Relaxed structures: CdSe

In CdSe, one Cd atom in 16 was replaced by Be, Ca or Sr. All runs used one cell of 32 atoms, in which the atoms and the lattice relaxed.

CdSe (F-43m), relaxed in r2SCAN+D4:
{"group": "F-43m", "cell": {"a": 6.11}, "sites": [["Cd", "4a", 0, 0, 0], ["Se", "4c", 0.25, 0.25, 0.25]]}

Be substituting for Cd in CdSe (F-43m), 1 in 16, relaxed in HSE06:
{"group": "I-43m", "cell": {"a": 12.153}, "sites": [["Be", "2a", 0, 0, 0], ["Cd", "6b", 0, 0, 0.5], ["Cd", "24g", 0.0004, 0.2441, 0.7559], ["Se", "8c", 0.1089, 0.1089, 0.1089], ["Se", "24g", 0.1233, 0.3724, 0.3724]]}

Be substituting for Cd in CdSe (F-43m), 1 in 16, relaxed in PBEsol:
{"group": "I-43m", "cell": {"a": 12.034}, "sites": [["Be", "2a", 0, 0, 0], ["Cd", "6b", 0, 0, 0.5], ["Cd", "24g", 0.0002, 0.244, 0.756], ["Se", "8c", 0.109, 0.109, 0.109], ["Se", "24g", 0.1232, 0.3723, 0.3723]]}

Be substituting for Cd in CdSe (F-43m), 1 in 16, relaxed in r2SCAN:
{"group": "I-43m", "cell": {"a": 12.136}, "sites": [["Be", "2a", 0, 0, 0], ["Cd", "6b", 0, 0, 0.5], ["Cd", "24g", 0.0001, 0.2441, 0.7559], ["Se", "8c", 0.109, 0.109, 0.109], ["Se", "24g", 0.1233, 0.3723, 0.3723]]}

Be substituting for Cd in CdSe (F-43m), 1 in 16, relaxed in r2SCAN+D4:
{"group": "I-43m", "cell": {"a": 12.088}, "sites": [["Be", "2a", 0, 0, 0], ["Cd", "6b", 0, 0, 0.5], ["Cd", "24g", 0.0001, 0.244, 0.244], ["Se", "8c", 0.1089, 0.1089, 0.1089], ["Se", "24g", 0.1233, 0.3723, 0.3723]]}

Ca substituting for Cd in CdSe (F-43m), 1 in 16, relaxed in HSE06:
{"group": "I-43m", "cell": {"a": 12.342}, "sites": [["Ca", "2a", 0, 0, 0], ["Cd", "6b", 0, 0, 0.5], ["Cd", "24g", 0.001, 0.2525, 0.2525], ["Se", "8c", 0.1316, 0.1316, 0.1316], ["Se", "24g", 0.1237, 0.1237, 0.6261]]}

Ca substituting for Cd in CdSe (F-43m), 1 in 16, relaxed in PBEsol:
{"group": "I-43m", "cell": {"a": 12.216}, "sites": [["Ca", "2a", 0, 0, 0], ["Cd", "6b", 0, 0, 0.5], ["Cd", "24g", 0.0008, 0.2525, 0.2525], ["Se", "8c", 0.1318, 0.1318, 0.1318], ["Se", "24g", 0.1237, 0.1237, 0.6261]]}

Ca substituting for Cd in CdSe (F-43m), 1 in 16, relaxed in r2SCAN:
{"group": "I-43m", "cell": {"a": 12.32}, "sites": [["Ca", "2a", 0, 0, 0], ["Cd", "6b", 0, 0, 0.5], ["Cd", "24g", 0.001, 0.2525, 0.2525], ["Se", "8c", 0.1315, 0.1315, 0.1315], ["Se", "24g", 0.1236, 0.1236, 0.6262]]}

Ca substituting for Cd in CdSe (F-43m), 1 in 16, relaxed in r2SCAN+D4:
{"group": "I-43m", "cell": {"a": 12.273}, "sites": [["Ca", "2a", 0, 0, 0], ["Cd", "6b", 0, 0, 0.5], ["Cd", "24g", 0.0009, 0.2525, 0.2525], ["Se", "8c", 0.1315, 0.1315, 0.1315], ["Se", "24g", 0.1236, 0.1236, 0.6261]]}

Sr substituting for Cd in CdSe (F-43m), 1 in 16, relaxed in HSE06:
{"group": "I-43m", "cell": {"a": 12.382}, "sites": [["Cd", "6b", 0, 0, 0.5], ["Cd", "24g", 0.0011, 0.2542, 0.2542], ["Se", "8c", 0.1373, 0.1373, 0.1373], ["Se", "24g", 0.1228, 0.1228, 0.6267], ["Sr", "2a", 0, 0, 0]]}

Sr substituting for Cd in CdSe (F-43m), 1 in 16, relaxed in PBEsol:
{"group": "I-43m", "cell": {"a": 12.255}, "sites": [["Cd", "6b", 0, 0, 0.5], ["Cd", "24g", 0.0008, 0.2542, 0.2542], ["Se", "8c", 0.1376, 0.1376, 0.1376], ["Se", "24g", 0.1228, 0.1228, 0.6267], ["Sr", "2a", 0, 0, 0]]}

Sr substituting for Cd in CdSe (F-43m), 1 in 16, relaxed in r2SCAN:
{"group": "I-43m", "cell": {"a": 12.362}, "sites": [["Cd", "6b", 0, 0, 0.5], ["Cd", "24g", 0.0011, 0.2543, 0.2543], ["Se", "8c", 0.1375, 0.1375, 0.1375], ["Se", "24g", 0.1227, 0.1227, 0.6268], ["Sr", "2a", 0, 0, 0]]}

Sr substituting for Cd in CdSe (F-43m), 1 in 16, relaxed in r2SCAN+D4:
{"group": "I-43m", "cell": {"a": 12.314}, "sites": [["Cd", "6b", 0, 0, 0.5], ["Cd", "24g", 0.0009, 0.2543, 0.2543], ["Se", "8c", 0.1376, 0.1376, 0.1376], ["Se", "24g", 0.1227, 0.1227, 0.6268], ["Sr", "2a", 0, 0, 0]]}
